Relaxed structures: CoBrCl

Biaxial strain was applied to a sheet of CoBrCl in its plane. Positive strain is tensile. Only the atoms relaxed in the strained cells.

A sheet of CoBrCl, spin-polarized, relaxed in PBEsol (our DFT code):
6
Lattice="-5.2257 3.0182 0 -1.7791 -3.0802 0 0 0 16.0325" pbc="T T F"
Br -5.262 0.985 6.521
Cl -1.747 1.009 6.758
Co -3.502 -0.031 8.016
Co 0 0 8.016
Cl -3.479 2.009 9.275
Br -1.743 -1.047 9.512

A sheet of CoBrCl, spin-polarized, relaxed in PW91 (VASP):
6
Lattice="-5.4203 3.1306 0 -1.8173 -3.1464 0 0 0 16.0325" pbc="T T F"
Br -5.435 1.041 6.514
Cl -1.8 1.04 6.752
Co -3.619 -0.008 8.016
Co 0 0 8.016
Cl -3.62 2.091 9.281
Br -1.803 -1.057 9.518

A sheet of CoBrCl, +0.5% biaxial strain in its plane, spin-polarized, relaxed in PBEsol (our DFT code):
6
Lattice="-5.2829 3.0512 0 -1.7839 -3.0887 0 0 0 16.0325" pbc="T T F"
Br -5.307 1.006 6.53
Cl -1.759 1.016 6.765
Co -3.533 -0.019 8.016
Co 0 0 8.016
Cl -3.524 2.035 9.267
Br -1.76 -1.043 9.502

A sheet of CoBrCl, +0.5% biaxial strain in its plane, spin-polarized, relaxed in PW91 (VASP):
6
Lattice="-5.4474 3.1462 0 -1.8272 -3.1637 0 0 0 16.0325" pbc="T T F"
Br -5.462 1.045 6.523
Cl -1.808 1.044 6.759
Co -3.637 -0.009 8.016
Co 0 0 8.016
Cl -3.639 2.102 9.273
Br -1.813 -1.062 9.509

A sheet of CoBrCl, +1% biaxial strain in its plane, spin-polarized, relaxed in PBEsol (our DFT code):
6
Lattice="-5.3091 3.0664 0 -1.7928 -3.104 0 0 0 16.0325" pbc="T T F"
Br -5.333 1.01 6.538
Cl -1.767 1.021 6.772
Co -3.551 -0.019 8.016
Co 0 0 8.016
Cl -3.542 2.046 9.26
Br -1.769 -1.048 9.494

A sheet of CoBrCl, +1% biaxial strain in its plane, spin-polarized, relaxed in PW91 (VASP):
6
Lattice="-5.4745 3.1619 0 -1.8363 -3.1794 0 0 0 16.0325" pbc="T T F"
Br -5.489 1.05 6.531
Cl -1.817 1.049 6.766
Co -3.655 -0.009 8.016
Co 0 0 8.016
Cl -3.657 2.112 9.266
Br -1.822 -1.068 9.501

A sheet of CoBrCl, +1.5% biaxial strain in its plane, spin-polarized, relaxed in PBEsol (our DFT code) (doubtful):
6
Lattice="-5.3354 3.0816 0 -1.8017 -3.1194 0 0 0 16.0325" pbc="T T F"
Br -5.358 1.015 6.546
Cl -1.776 1.026 6.78
Co -3.569 -0.019 8.016
Co 0 0 8.016
Cl -3.56 2.056 9.253
Br -1.779 -1.053 9.487

A sheet of CoBrCl, +1.5% biaxial strain in its plane, spin-polarized, relaxed in PW91 (VASP):
6
Lattice="-5.5016 3.1776 0 -1.8454 -3.1951 0 0 0 16.0325" pbc="T T F"
Br -5.516 1.056 6.54
Cl -1.826 1.055 6.774
Co -3.673 -0.009 8.016
Co 0 0 8.016
Cl -3.676 2.123 9.259
Br -1.831 -1.073 9.493

A sheet of CoBrCl, +1.5% biaxial strain in its plane, spin-polarized, relaxed in r2SCAN (our DFT code):
6
Lattice="-5.5339 3.1962 0 -1.8526 -3.2075 0 0 0 16.0325" pbc="T T F"
Br -5.544 1.063 6.553
Cl -1.837 1.061 6.777
Co -3.693 -0.006 8.016
Co 0 0 8.016
Cl -3.697 2.135 9.256
Br -1.842 -1.075 9.48
